Relaxed structures from a DFT study of interstitial Pd in SiO2 (P3221)

They can include metastable forms and reference structures, such as a clean host or a free molecule. Learned potentials proposed many of the starting structures, and made any amorphous part.

A periodic cell (O48PdSi24, charge +1, net moment 1 μB), relaxed in HSE06:
73
Lattice="-4.9196 -8.521 0 -9.8392 0 0 0 0 -10.8317" pbc="T T T"
Si -13.427 -6.303 -10.803
Si -1.157 -1.907 -10.781
O -7.055 -6.187 -10.331
O -4.604 -1.707 -10.212
O -9.535 -1.589 -10.193
O -11.987 -6.06 -10.135
O -7.084 -2.438 -9.785
O -4.596 -6.901 -9.696
O -9.513 -6.811 -9.707
O -2.147 -2.353 -9.592
Si -6.07 -6.604 -9.127
Si -8.516 -2.197 -9.101
Si -10.942 -6.555 -9.014
Si -3.637 -2.176 -9.011
O -9.09 -3.601 -8.561
O -6.6 -7.923 -8.369
O -4.134 -3.577 -8.396
O -11.429 -7.931 -8.333
O -6.018 -5.41 -8.051
O -10.83 -5.432 -7.858
O -8.39 -1.185 -7.851
O -3.638 -1.06 -7.831
Si -5.093 -4.315 -7.339
Si -9.944 -4.197 -7.339
Si -7.549 -8.49 -7.21
Si -7.448 -0.062 -7.203
O -6.102 -3.26 -6.653
O -10.897 -3.083 -6.677
O -13.286 -7.466 -6.511
O -8.427 -7.291 -6.527
O -4.197 -4.969 -6.175
O -8.911 -4.706 -6.192
O -6.504 -0.747 -6.061
O -1.752 -0.637 -6.028
Si -8.449 -6.046 -5.473
Si -6.127 -2.203 -5.465
Si -10.981 -2.023 -5.47
Si -3.634 -6.279 -5.446
O -12.052 -5.88 -4.794
O -7.032 -5.897 -4.755
O -4.617 -2.097 -4.8
O -9.538 -1.756 -4.817
Pd -9.428 -8.517 -4.54
O -4.624 -6.773 -4.273
O -9.555 -6.416 -4.3
O -7.115 -2.599 -4.276
O -2.103 -2.623 -4.309
Si -6.061 -6.504 -3.607
Si -11.055 -6.296 -3.619
Si -3.53 -2.47 -3.61
Si -8.549 -2.225 -3.635
O -6.659 -7.894 -3.048
O -11.443 -7.75 -3.026
O -4.003 -3.806 -2.892
O -9.088 -3.545 -2.904
O -3.518 -1.221 -2.56
O -8.388 -1.029 -2.576
O -5.967 -5.448 -2.396
O -11.005 -5.243 -2.429
Si -12.377 -8.443 -1.881
Si -2.636 -0.025 -1.873
Si -5.027 -4.32 -1.741
Si -9.992 -4.192 -1.742
O -8.561 -7.443 -1.269
O -13.313 -7.326 -1.213
O -5.924 -3.095 -1.219
O -10.911 -3.088 -1.038
O -6.507 -0.587 -0.769
O -9.042 -4.931 -0.678
O -1.709 -0.592 -0.698
O -4.162 -4.903 -0.519
Si -8.549 -6.34 -0.077
Si -6.033 -1.961 -0.074

A periodic cell (O48PdSi24), relaxed in HSE06:
73
Lattice="-4.9196 -8.521 0 -9.8392 0 0 0 0 -10.8317" pbc="T T T"
Si -8.536 -6.26 -10.791
Si -6.099 -1.906 -10.744
O -12.025 -6.09 -10.264
O -9.541 -1.717 -10.2
O -4.625 -1.659 -10.156
O -7.088 -6.028 -10.138
O -9.545 -6.782 -9.655
O -4.635 -6.802 -9.703
O -2.165 -2.456 -9.74
O -7.095 -2.387 -9.57
Si -11.029 -6.559 -9.083
Si -3.6 -2.227 -9.053
Si -6.055 -6.525 -9.002
Si -8.582 -2.182 -8.989
O -4.118 -3.629 -8.465
O -11.501 -7.956 -8.435
O -9.112 -3.569 -8.366
O -6.566 -7.894 -8.325
O -10.972 -5.406 -7.958
O -5.947 -5.392 -7.862
O -3.511 -1.156 -7.854
O -8.566 -1.046 -7.837
Si -10.046 -4.292 -7.27
Si -5.018 -4.222 -7.262
Si -12.475 -8.454 -7.243
Si -2.581 -0.031 -7.189
O -13.278 -7.144 -6.744
O -5.965 -3.064 -6.657
O -11.021 -3.22 -6.573
O -8.442 -7.442 -6.513
O -9.108 -4.941 -6.135
O -4.061 -4.778 -6.097
O -1.661 -0.718 -6.053
O -6.664 -0.6 -6.068
Si -6.09 -1.984 -5.468
Si -8.559 -6.268 -5.419
Si -3.577 -6.171 -5.422
Si -11.057 -2.122 -5.406
O -11.955 -5.979 -4.759
O -7.109 -5.929 -4.808
O -4.656 -1.717 -4.788
O -9.574 -1.99 -4.744
Pd -14.184 -8.326 -4.521
O -7.074 -2.574 -4.327
O -9.529 -6.746 -4.222
O -2.228 -2.559 -4.24
O -4.619 -6.248 -4.118
Si -10.994 -6.526 -3.587
Si -6.15 -6.301 -3.575
Si -8.485 -2.392 -3.589
Si -3.67 -2.21 -3.61
O -11.513 -7.924 -2.97
O -6.603 -7.709 -2.934
O -8.995 -3.772 -2.949
O -4.229 -3.528 -2.891
O -3.519 -1.032 -2.526
O -10.928 -5.439 -2.391
O -6.212 -5.204 -2.398
O -8.363 -1.31 -2.389
Si -7.516 -8.443 -1.828
Si -9.974 -4.299 -1.775
Si -7.539 -0.033 -1.82
Si -5.149 -4.184 -1.745
O -13.451 -7.432 -1.223
O -10.879 -3.097 -1.201
O -8.476 -7.367 -1.126
O -6.031 -3.056 -1.03
O -4.193 -4.931 -0.685
O -1.638 -0.596 -0.721
O -9.071 -4.873 -0.573
O -6.611 -0.546 -0.602
Si -3.656 -6.312 -0.056
Si -1.137 -1.969 -0.05

A periodic cell (O48PdSi24, charge -1, net moment 1 μB), relaxed in HSE06:
73
Lattice="-4.9196 -8.521 0 -9.8392 0 0 0 0 -10.8317" pbc="T T T"
Si -8.56 -6.244 -10.782
Si -6.286 -2.311 -10.823
Si -13.384 -6.273 -10.739
O -6.99 -6.035 -10.254
O -4.837 -2.016 -10.178
O -9.651 -1.694 -10.172
O -11.954 -5.935 -10.107
O -2.282 -2.466 -9.787
O -7.301 -2.729 -9.659
O -4.568 -6.753 -9.589
O -9.259 -6.002 -9.211
Si -3.7 -2.295 -9.064
Si -6.071 -6.505 -9.041
Si -10.819 -6.424 -9.02
Si -8.684 -2.221 -8.994
O -11.267 -7.877 -8.385
O -6.599 -7.881 -8.377
O -4.088 -3.657 -8.309
O -9.367 -3.402 -8.183
O -3.624 -1.099 -7.987
O -8.366 -1.009 -7.989
O -5.996 -5.399 -7.852
O -11.133 -5.412 -7.735
Si -12.305 -8.456 -7.31
Si -2.655 -0.016 -7.281
Si -5.061 -4.279 -7.185
Si -10.166 -4.302 -7.117
O -13.222 -7.285 -6.707
O -8.498 -7.444 -6.553
O -5.997 -3.127 -6.554
O -11.152 -3.304 -6.317
O -1.741 -0.723 -6.158
O -9.087 -4.922 -6.073
O -6.582 -0.621 -6.086
O -4.153 -4.879 -5.997
Si -13.399 -6.28 -5.474
Si -8.565 -6.297 -5.426
Si -6.092 -1.992 -5.414
Si -1.256 -2.026 -5.356
O -9.584 -1.794 -4.852
O -7.099 -6.063 -4.795
O -12.027 -6.033 -4.677
O -4.654 -1.753 -4.736
O -4.621 -6.945 -4.468
O -9.568 -6.792 -4.262
O -7.122 -2.453 -4.265
O -2.196 -2.335 -4.088
Si -6.018 -6.64 -3.74
Si -8.597 -2.228 -3.657
Si -10.984 -6.529 -3.548
Si -3.677 -2.123 -3.506
O -6.477 -8.056 -3.134
O -9.068 -3.6 -2.975
O -11.493 -7.915 -2.886
O -4.154 -3.485 -2.81
O -5.764 -5.53 -2.611
O -8.577 -1.044 -2.561
O -10.887 -5.385 -2.425
O -3.658 -0.921 -2.433
Si -7.479 -8.364 -1.89
Si -5.042 -4.366 -1.798
Si -9.953 -4.239 -1.773
Si -7.571 -0.049 -1.798
O -8.069 -6.94 -1.497
O -10.93 -3.078 -1.205
O -6.171 -3.433 -1.125
O -13.317 -7.434 -1.035
O -6.775 -0.947 -0.709
O -1.715 -0.567 -0.71
O -4.093 -4.942 -0.637
O -9.02 -4.778 -0.603
Pd -9.914 -8.02 -0.056
Si -1.228 -1.953 -0.064

A periodic cell (O48PdSi24, charge -2), relaxed in HSE06:
73
Lattice="-4.9196 -8.521 0 -9.8392 0 0 0 0 -10.8317" pbc="T T T"
Si -8.439 -6.308 -10.744
O -11.914 -5.942 -10.214
O -4.749 -1.722 -10.184
O -6.996 -6.023 -10.116
O -9.811 -2.115 -10.111
O -7.216 -2.477 -9.844
O -2.435 -2.852 -9.718
O -9.485 -6.731 -9.6
O -4.396 -5.995 -9.276
Si -10.995 -6.483 -9.055
Si -8.597 -2.31 -9.06
Si -5.901 -6.348 -8.958
Si -3.764 -2.246 -9.036
O -11.496 -7.865 -8.375
O -6.265 -7.842 -8.382
O -8.928 -3.667 -8.252
O -4.46 -3.342 -8.124
O -3.341 -1.001 -8.111
O -8.515 -1.115 -7.981
O -10.885 -5.398 -7.848
O -6.252 -5.342 -7.708
Si -7.334 -8.46 -7.353
Si -7.55 -0.017 -7.294
Si -9.948 -4.295 -7.172
Si -5.239 -4.272 -7.079
O -8.278 -7.31 -6.753
O -10.905 -3.139 -6.578
O -13.389 -7.465 -6.535
O -6.208 -3.316 -6.227
O -6.618 -0.736 -6.194
O -4.145 -4.95 -6.104
O -1.65 -0.645 -6.118
O -9.094 -4.935 -5.969
Si -8.583 -6.383 -5.475
Si -3.662 -6.318 -5.407
Si -10.991 -2.011 -5.432
Si -6.145 -1.995 -5.325
O -4.623 -1.766 -4.852
O -9.546 -1.792 -4.781
O -12.091 -6.058 -4.698
O -9.713 -7.115 -4.619
O -7.257 -6.148 -4.603
O -4.755 -6.809 -4.334
O -2.184 -2.47 -4.282
O -7.088 -2.29 -4.073
Si -10.999 -6.727 -3.687
Si -3.656 -2.245 -3.658
Si -6.123 -6.563 -3.538
Si -8.571 -2.046 -3.508
O -11.466 -8.099 -3.05
O -4.16 -3.613 -2.997
O -6.542 -7.947 -2.825
O -9.001 -3.397 -2.756
O -10.424 -5.547 -2.749
O -6.008 -5.373 -2.472
O -3.614 -1.082 -2.548
O -8.644 -0.801 -2.534
Si -9.864 -4.386 -1.837
Si -5.065 -4.241 -1.793
Si -2.61 -0.11 -1.756
Si -12.583 -8.224 -1.721
O -12.722 -6.59 -1.672
O -6.031 -3.062 -1.249
O -11.049 -3.529 -1.143
O -8.365 -7.51 -0.986
O -6.563 -0.532 -0.759
O -8.922 -4.97 -0.668
O -1.825 -1.026 -0.686
O -4.198 -4.786 -0.592
Si -13.429 -6.286 -0.07
Si -6.161 -1.921 -0.119
Pd -14.329 -8.337 -0.044
Si -11.219 -2.418 -0.008

A periodic cell (O48PdSi24, charge +4), relaxed in HSE06:
73
Lattice="-4.9196 -8.521 0 -9.8392 0 0 0 0 -10.8317" pbc="T T T"
O -7.046 -5.972 -10.204
O -4.697 -1.94 -10.203
O -9.504 -1.811 -10.188
O -12.044 -5.828 -10.117
Pd -4.855 0 -9.925
O -4.582 -6.727 -9.679
O -7.126 -2.707 -9.746
O -2.13 -2.555 -9.663
O -9.616 -6.58 -9.645
Si -6.014 -6.45 -9.03
Si -3.542 -2.352 -9.01
Si -8.537 -2.34 -9.024
Si -11.123 -6.268 -8.917
O -11.374 -7.859 -8.477
O -6.562 -7.825 -8.407
O -9.098 -3.674 -8.342
O -3.675 -0.825 -8.295
O -4.04 -3.563 -8.16
O -8.305 -1.166 -7.956
O -5.981 -5.307 -7.914
O -11 -5.304 -7.693
Si -7.571 -8.366 -7.295
Si -7.452 -0.023 -7.256
Si -5.086 -4.259 -7.098
Si -9.983 -4.175 -7.089
O -13.315 -7.365 -6.713
O -8.571 -7.265 -6.727
O -6.01 -3.091 -6.523
O -10.884 -3.001 -6.497
O -6.468 -0.56 -6.13
O -1.901 -0.643 -6.146
O -4.212 -4.968 -5.961
O -9.056 -4.814 -5.961
Si -13.504 -6.377 -5.414
Si -8.568 -6.252 -5.443
Si -6.068 -1.944 -5.392
Si -1.194 -1.88 -5.357
O -7.077 -6.136 -4.865
O -12.068 -6.172 -4.741
O -4.621 -1.717 -4.737
O -9.609 -1.504 -4.683
O -4.693 -7.006 -4.324
O -9.547 -6.823 -4.306
O -7.145 -2.36 -4.282
O -2.149 -2.373 -4.165
Si -6.128 -6.623 -3.67
Si -10.984 -6.593 -3.636
Si -3.643 -2.268 -3.589
Si -8.58 -2.155 -3.605
O -4.113 -3.708 -3.059
O -9.132 -3.566 -3.07
O -11.381 -7.979 -2.897
O -6.838 -7.849 -2.868
O -5.965 -5.495 -2.54
O -10.925 -5.448 -2.503
O -8.383 -1.177 -2.298
O -3.657 -1.247 -2.313
Si -10.007 -4.273 -1.933
Si -5.054 -4.337 -1.935
Si -12.369 -8.506 -1.769
Si -2.656 -0.153 -1.729
O -6.063 -3.199 -1.338
O -13.224 -7.354 -1.087
O -10.911 -3.227 -1.124
O -8.96 -4.965 -0.866
O -8.597 -7.704 -0.723
O -4.182 -4.852 -0.679
O -1.64 -0.707 -0.633
O -6.457 -0.654 -0.53
Si -6.202 -2.25 -0.105
Si -8.466 -6.173 -0.012
Si -3.616 -6.189 -0.009
Si -10.936 -2.084 -0.007

A periodic cell (O48PdSi24, charge +3, net moment 1 μB), relaxed in HSE06:
73
Lattice="-4.9196 -8.521 0 -9.8392 0 0 0 0 -10.8317" pbc="T T T"
O -7.044 -5.962 -10.196
O -4.685 -1.94 -10.196
O -9.511 -1.803 -10.186
O -12.039 -5.835 -10.127
Pd -9.696 -8.518 -9.925
O -4.59 -6.729 -9.675
O -9.601 -6.575 -9.654
O -7.121 -2.7 -9.738
O -2.129 -2.563 -9.667
Si -6.022 -6.454 -9.021
Si -3.54 -2.368 -9
Si -8.531 -2.321 -9.024
Si -11.12 -6.287 -8.925
O -11.39 -7.843 -8.461
O -6.573 -7.831 -8.402
O -9.092 -3.656 -8.34
O -4.032 -3.603 -8.178
O -3.648 -0.877 -8.246
O -8.309 -1.149 -7.956
O -5.99 -5.317 -7.898
O -10.993 -5.295 -7.719
Si -12.378 -8.516 -7.256
Si -7.569 -8.393 -7.283
Si -5.083 -4.262 -7.099
Si -9.987 -4.172 -7.1
O -13.332 -7.361 -6.696
O -8.564 -7.284 -6.711
O -6.003 -3.083 -6.54
O -10.899 -3.008 -6.506
O -6.483 -0.556 -6.125
O -1.883 -0.634 -6.122
O -9.063 -4.825 -5.975
O -4.223 -4.963 -5.948
Si -13.506 -6.375 -5.406
Si -8.57 -6.257 -5.439
Si -6.071 -1.942 -5.399
Si -1.196 -1.89 -5.357
O -7.082 -6.123 -4.856
O -12.066 -6.16 -4.738
O -4.623 -1.721 -4.74
O -9.602 -1.526 -4.712
O -4.691 -6.996 -4.314
O -9.547 -6.813 -4.292
O -7.141 -2.373 -4.287
O -2.155 -2.393 -4.17
Si -6.122 -6.624 -3.669
Si -10.993 -6.59 -3.628
Si -3.645 -2.266 -3.589
Si -8.581 -2.154 -3.62
O -9.142 -3.565 -3.081
O -4.124 -3.7 -3.047
O -11.401 -7.975 -2.9
O -6.811 -7.874 -2.896
O -5.981 -5.499 -2.527
O -10.922 -5.446 -2.49
O -8.409 -1.171 -2.328
O -3.647 -1.234 -2.321
Si -10.004 -4.266 -1.931
Si -5.061 -4.345 -1.927
Si -7.46 -0.01 -1.77
Si -2.652 -0.128 -1.741
O -6.06 -3.213 -1.313
O -13.235 -7.373 -1.083
O -10.912 -3.211 -1.133
O -8.953 -4.924 -0.851
O -8.572 -7.652 -0.768
O -4.177 -4.87 -0.683
O -6.479 -0.676 -0.557
O -1.653 -0.697 -0.629
Si -6.199 -2.232 -0.101
Si -8.459 -6.155 -0.024
Si -3.613 -6.207 -0.007
Si -10.944 -2.074 -0.009

A periodic cell (O48PdSi24, charge +2), relaxed in HSE06:
73
Lattice="-4.9196 -8.521 0 -9.8392 0 0 0 0 -10.8317" pbc="T T T"
Si -13.385 -6.213 -10.788
Si -8.442 -6.098 -10.826
Pd -10.281 -8.073 -10.424
O -6.981 -6.007 -10.243
O -9.546 -1.778 -10.23
O -12.003 -5.703 -10.086
O -4.654 -2.116 -10.138
O -7.171 -2.768 -9.751
O -4.552 -6.719 -9.642
O -9.515 -6.465 -9.564
O -2.125 -2.582 -9.641
Si -8.565 -2.311 -9.075
Si -6.015 -6.503 -9.013
Si -3.56 -2.382 -8.953
Si -11.064 -6.185 -8.896
O -11.454 -7.763 -8.585
O -6.591 -7.873 -8.411
O -9.164 -3.6 -8.328
O -3.967 -3.714 -8.166
O -8.306 -1.114 -8.038
O -3.567 -1.086 -7.987
O -6.001 -5.358 -7.893
O -11.002 -5.287 -7.616
Si -12.353 -8.5 -7.343
Si -7.579 -8.469 -7.273
Si -5.052 -4.308 -7.12
Si -10 -4.129 -7.055
O -13.285 -7.372 -6.695
O -8.55 -7.302 -6.72
O -5.978 -3.124 -6.558
O -10.92 -2.987 -6.437
O -6.44 -0.574 -6.244
O -9.033 -4.807 -5.978
O -1.789 -0.522 -6.046
O -4.26 -5.02 -5.917
Si -8.569 -6.268 -5.471
Si -6.044 -1.942 -5.469
Si -13.519 -6.423 -5.393
Si -1.198 -1.831 -5.321
O -7.096 -6.131 -4.851
O -4.614 -1.701 -4.776
O -12.113 -6.183 -4.657
O -9.58 -1.534 -4.707
O -4.718 -7.088 -4.339
O -9.572 -6.805 -4.329
O -7.117 -2.328 -4.334
O -2.159 -2.319 -4.124
Si -6.136 -6.672 -3.688
Si -10.98 -6.58 -3.598
Si -8.55 -2.159 -3.639
Si -3.668 -2.222 -3.586
O -4.139 -3.664 -3.057
O -9.09 -3.565 -3.068
O -6.845 -7.886 -2.884
O -11.356 -7.967 -2.843
O -5.935 -5.536 -2.574
O -10.864 -5.428 -2.472
O -8.414 -1.157 -2.363
O -3.736 -1.182 -2.328
Si -5.034 -4.386 -1.945
Si -9.976 -4.221 -1.902
Si -7.42 -0.079 -1.756
Si -2.748 -0.08 -1.722
O -6.059 -3.342 -1.259
O -10.926 -3.151 -1.174
O -13.085 -7.465 -0.921
O -8.679 -7.51 -0.877
O -4.097 -4.965 -0.774
O -8.944 -4.832 -0.783
O -6.44 -0.869 -0.626
O -1.77 -0.671 -0.601
Si -6.076 -2.378 -0.005
Si -11.014 -2.051 0

A periodic cell (O48PdSi24, charge +4), relaxed in DD-RSH-CAM:
73
Lattice="-4.9196 -8.521 0 -9.8392 0 0 0 0 -10.8317" pbc="T T T"
Si -3.661 -6.142 -10.798
Si -10.998 -2.221 -10.784
O -7.232 -5.954 -10.145
O -7.333 -2.735 -10.013
O -4.866 -1.917 -10.023
O -9.709 -1.786 -9.99
Pd -9.864 -8.519 -9.932
O -4.786 -6.737 -9.865
O -9.786 -6.605 -9.838
O -12.252 -5.784 -9.844
O -2.314 -2.574 -9.714
Si -6.077 -6.305 -9.073
Si -8.582 -2.378 -9.059
Si -11.144 -6.288 -8.883
Si -3.605 -2.237 -8.937
O -11.291 -7.93 -8.54
O -3.622 -0.606 -8.487
O -9.05 -3.703 -8.333
O -6.53 -7.56 -8.226
O -5.844 -5.019 -8.192
O -8.152 -1.245 -8.046
O -4.026 -3.226 -7.839
O -10.823 -5.406 -7.66
Si -7.543 -8.306 -7.296
Si -7.38 -0.119 -7.288
Si -9.87 -4.229 -7.067
Si -5.063 -4.218 -7.062
O -13.237 -7.502 -6.731
O -8.572 -7.35 -6.605
O -10.748 -3.093 -6.429
O -1.891 -0.797 -6.354
O -6.089 -3.289 -6.306
O -6.373 -0.698 -6.244
O -4.238 -5.165 -6.108
O -8.918 -4.867 -5.99
Si -13.541 -6.515 -5.465
Si -8.55 -6.287 -5.389
Si -6.107 -2.011 -5.358
Si -1.178 -1.905 -5.409
O -12.141 -6.304 -4.764
O -7.101 -6.218 -4.767
O -4.681 -1.773 -4.721
O -9.677 -1.452 -4.647
O -4.747 -7.065 -4.372
O -9.595 -6.751 -4.304
O -2.188 -2.311 -4.262
O -7.228 -2.218 -4.268
Si -11.023 -6.51 -3.672
Si -6.094 -6.622 -3.616
Si -3.636 -2.24 -3.638
Si -8.624 -2.004 -3.561
O -4.004 -3.661 -3.038
O -9.153 -3.356 -2.915
O -11.29 -7.821 -2.783
O -6.805 -7.737 -2.679
O -11.006 -5.229 -2.726
O -5.835 -5.435 -2.591
O -3.657 -1.177 -2.422
O -8.315 -1.016 -2.296
Si -9.979 -4.305 -1.965
Si -4.955 -4.297 -1.958
Si -12.297 -8.4 -1.74
Si -2.622 -0.224 -1.735
O -5.909 -3.12 -1.366
O -8.944 -5.301 -1.191
O -13.069 -7.275 -0.979
O -10.759 -3.507 -0.832
O -1.613 -0.969 -0.802
O -4.133 -4.819 -0.692
O -8.538 -7.92 -0.543
O -6.37 -0.593 -0.488
Si -8.524 -6.289 -0.092
Si -6.227 -2.236 -0.144

A periodic cell (O48PdSi24, charge +3, net moment 1 μB), relaxed in DD-RSH-CAM:
73
Lattice="-4.9196 -8.521 0 -9.8392 0 0 0 0 -10.8317" pbc="T T T"
O -7.117 -5.959 -10.142
O -12.103 -5.868 -10.068
O -4.745 -1.907 -10.125
O -9.587 -1.825 -10.121
Pd -9.721 -8.52 -9.926
O -7.186 -2.665 -9.797
O -4.665 -6.703 -9.737
O -9.66 -6.612 -9.727
O -2.202 -2.565 -9.72
Si -6.041 -6.405 -9.024
Si -8.545 -2.292 -9.022
Si -3.556 -2.322 -8.992
Si -11.119 -6.287 -8.932
O -11.353 -7.825 -8.448
O -6.556 -7.742 -8.341
O -9.052 -3.59 -8.274
O -3.593 -0.815 -8.316
O -4.027 -3.497 -8.105
O -5.934 -5.241 -7.964
O -8.267 -1.095 -8.021
O -10.917 -5.274 -7.78
Si -12.342 -8.514 -7.274
Si -7.541 -8.398 -7.296
Si -9.942 -4.186 -7.096
Si -5.052 -4.249 -7.095
O -13.273 -7.39 -6.669
O -8.535 -7.349 -6.666
O -5.976 -3.137 -6.464
O -10.845 -3.08 -6.43
O -1.862 -0.723 -6.216
O -6.466 -0.621 -6.192
O -4.204 -5.021 -6.008
O -9.036 -4.898 -6.022
Si -13.528 -6.407 -5.415
Si -8.593 -6.305 -5.437
Si -6.098 -1.961 -5.397
Si -1.211 -1.919 -5.364
O -7.151 -6.169 -4.799
O -12.145 -6.194 -4.677
O -4.704 -1.716 -4.68
O -9.674 -1.533 -4.651
O -4.761 -6.99 -4.376
O -9.627 -6.815 -4.35
O -7.221 -2.336 -4.348
O -2.226 -2.349 -4.225
Si -6.135 -6.598 -3.662
Si -11.02 -6.569 -3.63
Si -3.669 -2.217 -3.589
Si -8.605 -2.122 -3.611
O -4.101 -3.626 -3.001
O -9.123 -3.507 -3.021
O -11.384 -7.909 -2.834
O -6.786 -7.789 -2.804
O -10.897 -5.39 -2.565
O -5.925 -5.431 -2.602
O -3.619 -1.169 -2.364
O -8.353 -1.14 -2.356
Si -9.973 -4.278 -1.934
Si -5.018 -4.333 -1.932
Si -7.424 -0.012 -1.752
Si -2.623 -0.124 -1.73
O -5.986 -3.238 -1.251
O -10.854 -3.286 -1.065
O -13.192 -7.427 -1.015
O -8.949 -5.031 -0.924
O -8.514 -7.712 -0.702
O -4.137 -4.935 -0.749
O -1.636 -0.785 -0.69
O -6.442 -0.696 -0.573
Si -6.199 -2.233 -0.094
Si -8.474 -6.201 -0.033
Si -3.626 -6.235 -0.007
Si -10.963 -2.122 -0.005

A periodic cell (O48PdSi24, charge +2, net moment 2 μB), relaxed in DD-RSH-CAM:
73
Lattice="-4.9196 -8.521 0 -9.8392 0 0 0 0 -10.8317" pbc="T T T"
Si -3.65 -6.266 -10.827
O -7.127 -5.889 -10.107
O -12.157 -5.824 -10.057
O -4.758 -2.098 -10.103
O -9.632 -1.803 -10.117
Pd -9.805 -8.515 -9.946
O -7.243 -2.707 -9.804
O -2.214 -2.63 -9.756
O -4.71 -6.717 -9.737
O -9.672 -6.417 -9.749
Si -6.084 -6.424 -9.01
Si -11.099 -6.209 -8.967
Si -3.572 -2.411 -8.999
Si -8.572 -2.257 -9.03
O -6.633 -7.775 -8.383
O -11.358 -7.731 -8.438
O -9.086 -3.506 -8.209
O -3.556 -0.986 -8.213
O -3.974 -3.635 -8.117
O -8.25 -1.028 -8.078
O -5.929 -5.32 -7.885
O -10.968 -5.21 -7.783
Si -12.315 -8.467 -7.309
Si -7.562 -8.485 -7.309
Si -5.018 -4.295 -7.085
Si -9.968 -4.178 -7.071
O -8.564 -7.438 -6.66
O -13.251 -7.378 -6.649
O -5.92 -3.141 -6.487
O -10.859 -3.112 -6.327
O -1.79 -0.69 -6.2
O -6.447 -0.623 -6.243
O -9.04 -4.96 -6.059
O -4.192 -5.022 -5.946
Si -8.602 -6.365 -5.466
Si -13.505 -6.416 -5.391
Si -6.068 -1.952 -5.439
Si -1.199 -1.89 -5.328
O -7.154 -6.225 -4.841
O -4.69 -1.69 -4.692
O -9.645 -1.502 -4.657
O -12.137 -6.209 -4.624
O -4.746 -7.028 -4.385
O -7.198 -2.325 -4.392
O -9.624 -6.837 -4.346
O -2.219 -2.275 -4.174
Si -6.128 -6.624 -3.699
Si -10.995 -6.575 -3.589
Si -3.675 -2.153 -3.562
Si -8.575 -2.113 -3.639
O -9.11 -3.503 -3.083
O -4.107 -3.559 -2.966
O -11.36 -7.902 -2.774
O -6.725 -7.82 -2.825
O -5.924 -5.408 -2.7
O -10.844 -5.38 -2.547
O -8.329 -1.147 -2.38
O -3.654 -1.08 -2.366
Si -5.037 -4.341 -1.955
Si -9.934 -4.234 -1.946
Si -7.398 -0.057 -1.716
Si -2.644 -0.042 -1.718
O -6.039 -3.311 -1.242
O -10.838 -3.217 -1.131
O -13.175 -7.495 -0.95
O -8.885 -4.906 -0.928
O -8.474 -7.552 -0.794
O -4.158 -5.013 -0.814
O -1.704 -0.758 -0.661
O -6.443 -0.793 -0.582
Si -6.181 -2.318 -0.055
Si -8.488 -6.113 -0.023
Si -11.002 -2.104 -0.017

A periodic cell (O48PdSi24, charge +1, net moment 1 μB), relaxed in DD-RSH-CAM:
73
Lattice="-4.9196 -8.521 0 -9.8392 0 0 0 0 -10.8317" pbc="T T T"
Si -13.441 -6.345 -10.801
Si -1.173 -1.931 -10.781
O -7.116 -6.208 -10.281
O -4.672 -1.718 -10.155
O -12.054 -6.096 -10.07
O -9.6 -1.585 -10.139
O -7.151 -2.402 -9.851
O -4.662 -6.907 -9.753
O -9.582 -6.799 -9.762
O -2.208 -2.329 -9.641
Si -6.087 -6.582 -9.128
Si -8.531 -2.158 -9.105
Si -10.955 -6.534 -9.008
Si -3.655 -2.144 -9.005
O -9.067 -3.534 -8.512
O -11.396 -7.872 -8.264
O -6.592 -7.849 -8.307
O -4.121 -3.512 -8.337
O -5.962 -5.36 -8.119
O -10.784 -5.384 -7.916
O -8.335 -1.133 -7.9
O -3.6 -1.008 -7.873
Si -5.057 -4.321 -7.344
Si -9.909 -4.192 -7.34
Si -7.529 -8.482 -7.198
Si -7.404 -0.064 -7.191
O -6.053 -3.325 -6.598
O -10.843 -3.12 -6.627
O -8.397 -7.332 -6.463
O -13.227 -7.522 -6.437
O -4.168 -5.047 -6.245
O -8.887 -4.764 -6.243
O -6.477 -0.819 -6.107
O -1.747 -0.691 -6.071
Si -8.467 -6.065 -5.47
Si -6.137 -2.243 -5.46
Si -11 -2.045 -5.465
Si -3.643 -6.31 -5.447
O -9.604 -1.771 -4.759
O -12.118 -5.889 -4.737
O -7.098 -5.9 -4.706
O -4.682 -2.115 -4.734
Pd -9.512 -8.517 -4.541
O -9.617 -6.399 -4.363
O -2.169 -2.619 -4.36
O -4.69 -6.753 -4.33
O -7.182 -2.595 -4.333
Si -6.08 -6.479 -3.612
Si -11.063 -6.257 -3.623
Si -3.547 -2.45 -3.612
Si -8.559 -2.195 -3.635
O -6.657 -7.837 -3.007
O -11.412 -7.681 -2.98
O -3.979 -3.747 -2.841
O -9.063 -3.467 -2.836
O -3.486 -1.18 -2.622
O -8.329 -0.975 -2.646
O -10.957 -5.18 -2.483
O -5.917 -5.408 -2.448
Si -12.332 -8.442 -1.895
Si -2.615 -0.034 -1.885
Si -4.993 -4.325 -1.74
Si -9.958 -4.187 -1.737
O -8.523 -7.495 -1.226
O -13.255 -7.38 -1.167
O -5.877 -3.14 -1.161
O -10.858 -3.14 -0.967
O -1.696 -0.666 -0.762
O -6.475 -0.647 -0.838
O -9.029 -4.996 -0.737
O -4.141 -4.973 -0.569
Si -8.568 -6.371 -0.082
Si -6.045 -1.98 -0.08
